Tetragonal B7N4P3 from first principles

The starting structure is that of BN (F-43m), with 3/7 of the N replaced by P in one ordered arrangement.

The geometry is from r2SCAN (our DFT code, 500 eV cutoff) under symmetry constraints. Single-point runs followed with G0W0@r2SCAN (VASP).

Computing times, on virtual CPUs of a shared AMD EPYC server
Method | k-points | One run
r2SCAN (our DFT code) | 8×8×8 | 43 s on 1 CPU
r2SCAN (VASP) | 8×8×8 | not given
r2SCAN+rVV10 (VASP) | 8×8×8 | not given
SCAN+rVV10 (VASP) | 8×8×8 | not given
HSE06 (our DFT code) | 5×5×5 | 43 s on 2 CPUs
HSEsol (our DFT code) | 5×5×5 | 42 s on 2 CPUs
G0W0@r2SCAN (VASP) | 4×4×4 | not given
evGW0@r2SCAN (VASP) | 3×3×3 | not given
One run is the wall time to compute the 14-atom cell from scratch, at fixed geometry with those k-points, plus any analysis of its bands, orbitals and charges, which differs between methods.

The G0W0@r2SCAN k-mesh misses a band edge, which was reached by a step of 0.11 eV along the r2SCAN bands. The formation energy's elemental references include orthorhombic P. For the thermal conductivity, force constants were fitted to randomly displaced supercells, with k-meshes of their own, for the phonons' Boltzmann equation with three-phonon, four-phonon and isotope scattering. The crystal is perfect, ordered and at its 0 K volume, and conduction and scattering by electrons are left out. With r2SCAN or PBEsol, half of about 90 measured crystals came within a fifth and nine in ten within a factor of 2, not counting the softest and most anharmonic, for which no value is given. A random alloy can conduct several times less than an ordered one, and tens of times less if its masses differ widely. A learned potential lacks long-range dipole forces, and is typically 10 to 25% from DFT.

The crystal is tetragonal (I-4m2). Its primitive cell in fractional coordinates:
a, b, c = 2.851, 2.851, 14.176 Å; α, β, γ = 95.77°, 84.23°, 90°
B 0.6219 0.3781 0.7562
B 0.0609 0.9391 0.8783
B 0.5 0.5 0
B 0.9391 0.0609 0.1217
B 0.3781 0.6219 0.2438
B 0.7923 0.2077 0.4154
B 0.2077 0.7923 0.5846
N 0.091 0.409 0.8179
N 0.5305 0.9695 0.9391
N 0.9695 0.5305 0.0609
N 0.409 0.091 0.1821
P 0.8345 0.6655 0.3309
P 0.25 0.25 0.5
P 0.6655 0.8345 0.6691

At 0 K, r2SCAN finds no imaginary vibration at the zone centre.

Property | Method and value
Band gap (eV) | r2SCAN gives 0.99, G0W0@r2SCAN gives 1.73
Formation energy (eV/atom) | r2SCAN gives −0.506
Volume per atom (Å³) | r2SCAN gives 8.15
Mean lattice thermal conductivity at 300 K (W/(m K)) | r2SCAN gives 96.8

In r2SCAN the gap is nearly direct; the valence edge is mainly B p and P p. The self-consistent evGW0@r2SCAN in the program VASP gives a band gap of 1.70 eV. PBEsol in our DFT code disagrees on the band gap, giving 0.50 eV.